Crystal record: InGa4AlSb6 (P3m1)

InGa4AlSb6 was modelled from InGa4AlN6 (P3m1; itself made from GaN by substitution) by replacing N by Sb.

Method
We optimised the atoms and lattice with plane-wave PBE in VASP, keeping the symmetry. For comparison we relaxed it with the machine-learned potential MACE-MPA-0.

Computing times, on virtual CPUs of a shared server
Method | k-points | One run
PBE (VASP) | 7×7×1 | 4.8 min on 1 CPU
MACE-MPA-0 | n/a | under 1 s on 1 CPU
One run is the wall time to compute the 12-atom cell from scratch, at fixed geometry with those k-points, plus any analysis of its bands, orbitals and charges, which differs between methods.

Properties
Formation energy (eV/atom): PBE gives −0.130, MACE-MPA-0 gives −0.150
Volume per atom (Å³): PBE gives 31.16, MACE-MPA-0 gives 30.79
Bulk modulus (GPa): MACE-MPA-0 gives 47

It has no band gap in PBE. mBJ in the program VASP has no result, as it failed a test of convergence.

Stability
At 0 K, MACE-MPA-0 finds no imaginary vibration in a supercell of 48 atoms.

Structure
data_InGa4AlSb6
_symmetry_space_group_name_H-M 'P3m1'
_symmetry_Int_Tables_number 156
_cell_length_a 4.436
_cell_length_b 4.436
_cell_length_c 21.941
_cell_angle_alpha 90
_cell_angle_beta 90
_cell_angle_gamma 120
loop_
_atom_site_label
_atom_site_fract_x
_atom_site_fract_y
_atom_site_fract_z
Sb1 0.3333 0.6667 0.2835
Sb2 0.6667 0.3333 0.1204
Sb3 0.3333 0.6667 0.6293
Sb4 0.6667 0.3333 0.4653
Sb5 0.3333 0.6667 0.9567
Sb6 0.6667 0.3333 0.7932
Al1 0.3333 0.6667 0.5058
Ga1 0.3333 0.6667 0.1605
Ga2 0.6667 0.3333 0.67
Ga3 0.3333 0.6667 0.8334
Ga4 0.6667 0.3333 0.9968
In1 0.6667 0.3333 0.335